Computed properties of WRu3P4 (P-6m2)

WRu3P4 was built from WMo3N4 (P-6m2; itself made from MoN by substitution) by replacing N by P, then replacing Mo by Ru.

Method
We optimised the atoms and lattice with plane-wave PBEsol in VASP, keeping the symmetry.

Computing times, on virtual CPUs of a shared server
Method | k-points | One run
PBEsol (VASP) | 14×14×3 | 1.7 min on 1 CPU
SCAN (VASP) | 14×14×3 | 3.4 min on 2 CPUs
One run is the wall time to compute the 8-atom cell from scratch, at fixed geometry with those k-points, plus any analysis of its bands, orbitals and charges, which differs between methods.

A machine-learned potential finds that this structure, once disturbed, distorts and gains at least 46 meV per atom. The density of states is a broadened average over interpolated bands, and can be 20% or more from the value at the Fermi level itself. The formation energy's elemental references include orthorhombic P.

Structure
Hexagonal, P-6m2 (No. 187), with a = 3.371 Å, c = 11.359 Å
P 2h (1/3, 2/3, 0.1317), 2i (2/3, 1/3, 0.3762)
Ru 1b (0, 0, 1/2), 2g (0, 0, 0.2593)
W 1a (0, 0, 0)

Properties
Formation energy (eV/atom): PBEsol gives −0.448
Volume per atom (Å³): PBEsol gives 13.98
Density of states at E_F (states/eV per atom): PBEsol gives 0.50

It has no band gap in PBEsol, and the states at the Fermi level are mainly Ru d. The machine-learned potential SevenNet-l3i5 has no result, as it relaxes the crystal to another structure.